Computed properties of CsNaO2 (C2/c)

This crystal was derived from CsKO2 (C2/c) by replacing K by Na.

How was it computed?
Structure relaxed by r2SCAN in the program VASP. Also run on that structure: G0W0@r2SCAN (VASP) and LAK (VASP). Relaxed separately: PBEsol (VASP).

Computing times, on virtual CPUs of a shared Intel Xeon server
Method | k-points | One run
r2SCAN (VASP) | 6×6×4 | 3.8 min on 1 CPU
PBEsol (VASP) | 6×6×4 | 2.2 min on 1 CPU
LAK (VASP) | 6×6×4 | 6.2 min on 1 CPU
HLE17 (VASP) | 6×6×4 | 24 min on 1 CPU
HSE06 (VASP) | 4×4×3 | 9 min on 16 CPUs
sX-LDA (VASP) | 3×3×2 | 3 min on 4 CPUs
G0W0@r2SCAN (VASP) | 3×3×3 | 14 min on 16 CPUs
evGW0@r2SCAN (VASP) | 2×2×2 | 12 min on 16 CPUs
One run is the wall time to compute the 8-atom cell from scratch, at fixed geometry with those k-points, plus any analysis of its bands, orbitals and charges, which differs between methods. Semilocal runs correct the energies, forces and stresses of HSE06 (VASP) for a coarse k-mesh, and a single run's time leaves them out.

The G0W0@r2SCAN k-mesh misses a band edge, which was reached by a step of 0.17 eV along the r2SCAN bands.

Where are the atoms?
Monoclinic, C2/c (No. 15), with a = 7.219 Å, b = 7.080 Å, c = 6.843 Å, β = 110.2°
O 8f (0.236, 0.151, 0.452)
Na 4e (0, 0.346, 1/4)
Cs 4e (0, 0.157, 3/4)

Cs has 6 O at 2.82 to 3.07 Å; Na has 4 O at 2.26 Å.

What does the calculation predict?
Property | r2SCAN | G0W0@r2SCAN | PBEsol | LAK
Band gap (eV) | 2.54 | 4.08 | 1.90 | 2.44
Formation energy (eV/atom) | −1.127 | n/a | −1.048 | n/a
Volume per atom (Å³) | 20.52 | n/a | 20.17 | n/a
Harmonic-mean electron mass (m_e) | 0.740 | n/a | 0.780 | 0.737
Harmonic-mean hole mass (m_e) | n/a | n/a | 2.37 | 2.85

In r2SCAN the gap is indirect; the valence edge is mainly O p. The self-consistent evGW0@r2SCAN in the program VASP gives a band gap of 4.44 eV. The machine-learned potential SevenNet-l3i5 has no result, as it relaxes the crystal to another structure.